Relaxed structures: Bi2Sb2Se3Te3

Sheets with different numbers of (001) layers were taken from layered Bi2Sb2Se3Te3, stacked as in the bulk. Indices refer to the conventional cell of the ordered crystal (Pm). Each sheet stands free in vacuum, and its atoms and in-plane lattice relaxed.

Bi2Sb2Se3Te3 (Pm), relaxed in PBE+D3(BJ) (Quantum ESPRESSO):
{"group": "Pm", "cell": {"a": 7.219, "b": 4.207, "c": 10.064, "beta": 102.32}, "sites": [["Bi", "1a", 0.3937, 0, 0.2059], ["Bi", "1b", 0.8985, 0.5, 0.1902], ["Sb", "1a", 0.6035, 0, 0.7936], ["Sb", "1b", 0.1032, 0.5, 0.8076], ["Se", "1a", 0.2229, 0, 0.6562], ["Se", "1a", 0.7802, 0, 0.3497], ["Se", "1a", 0.9982, 0, 0.9928], ["Te", "1b", 0.2814, 0.5, 0.3926], ["Te", "1b", 0.498, 0.5, 0.9949], ["Te", "1b", 0.7205, 0.5, 0.6164]]}

A sheet of Bi2Sb2Se3Te3 (Pm), 1 layer, relaxed in PBE+D3(BJ) (Quantum ESPRESSO):
10
Lattice="4.1747 0 0 0 7.1949 0 0 0 20.652" pbc="T T F"
Te 2.087 1.199 6.488
Se 0 4.84 6.914
Bi 0 2.389 8.339
Bi 2.087 6.059 8.466
Se 0 0.004 10.443
Te 2.087 3.593 10.423
Sb 2.087 1.157 12.288
Sb 0 4.784 12.411
Se 0 2.368 13.776
Te 2.087 5.984 14.165

A sheet of Bi2Sb2Se3Te3 (Pm), 2 layers, relaxed in PBE+D3(BJ) (Quantum ESPRESSO):
20
Lattice="4.1897 0 0 0 7.2042 0 0 0 30.5895" pbc="T T F"
Te 2.095 1.163 6.525
Se 0 4.794 6.945
Bi 0 2.342 8.383
Bi 2.095 6.014 8.475
Te 2.095 3.563 10.45
Se 0 7.151 10.468
Sb 2.095 1.103 12.272
Sb 0 4.739 12.452
Se 0 2.292 13.787
Te 2.095 5.967 14.192
Te 2.095 3.269 16.403
Se 0 6.965 16.835
Bi 0 4.486 18.237
Bi 2.095 0.956 18.423
Te 2.095 5.676 20.334
Se 0 2.101 20.355
Sb 2.095 3.253 22.215
Sb 0 6.883 22.305
Se 0 4.463 23.68
Te 2.095 0.87 24.063
